Crystal record: MnAg2 (Pnma)

MnAg2 was modelled from MnPd2 (Pnma) by replacing Pd by Ag.

How was it computed?
VASP relaxed the cell in PBEsol, with PBE PAW potentials (Mn_pv, Ag), a 500 eV cutoff, Gaussian smearing of 0.1 eV. That geometry also served for r2SCAN (Quantum ESPRESSO). A copy was also relaxed with the machine-learned potential MACE-MPA-0.

Computing times, on virtual CPUs of a shared Intel Xeon server
Method | k-points | One run
PBEsol (VASP) | 6×8×4 | not given
r2SCAN (Quantum ESPRESSO) | 6×8×4 | 16 min on 16 CPUs
MACE-MPA-0 | n/a | under 1 s on 1 CPU
PBEsol+DMFT (w2dynamics) | 10×6×4 | not given
One run is the wall time to compute the 12-atom cell from scratch, at fixed geometry with those k-points, plus any analysis of its bands, orbitals and charges, which differs between methods. DMFT's k-points and times are for primitive cells, which can have fewer atoms, and one run covers its bands and all the iterations of its loop.

The formation energy's elemental references include antiferromagnetic fcc Mn. The density of states is a broadened average over interpolated bands, and can be 20% or more from the value at the Fermi level itself. Bulk MnAg2 was computed with one antiparallel order, which can lower its symmetry. At its relaxed geometry under PBEsol, the parallel order ends about 110 meV per magnetic atom higher, and no other order was tried.

Where are the atoms?
{"space_group": "Pnma (No. 62)", "abc_angstrom": [5.669, 3.913, 8.55], "angles": [90, 90, 90], "sites": [["Mn", "4c", 0.1182, 0.25, 0.924], ["Ag", "4c", 0.1267, 0.25, 0.2491], ["Ag", "4c", 0.1278, 0.25, 0.5832]]}

What does the calculation predict?
Property | Method and value
Formation energy (eV/atom) | PBEsol gives 0.248, MACE-MPA-0 gives 0.188
Volume per atom (Å³) | PBEsol gives 15.80, MACE-MPA-0 gives 17.13
Bulk modulus (GPa) | MACE-MPA-0 gives 90
Density of states within 0.4 eV of E_F (states/eV per atom) | PBEsol gives 0.64, r2SCAN gives 0.40

It has no band gap in PBEsol. Dynamical mean-field theory (PBEsol+DMFT in w2dynamics; U = 6 eV and J = 0.76 eV on Mn d) describes the paramagnet at 600 K. Such results depend on U and J. The paramagnet is a metal whose carriers scatter strongly off the large moments of Mn, so no mass enhancement is given. It has unscreened d moments of up to 3.8 μB.

What is known of its stability?
At 0 K, MACE-MPA-0 finds no imaginary vibration in a supercell of 48 atoms. In PBEsol it is unstable against its elements.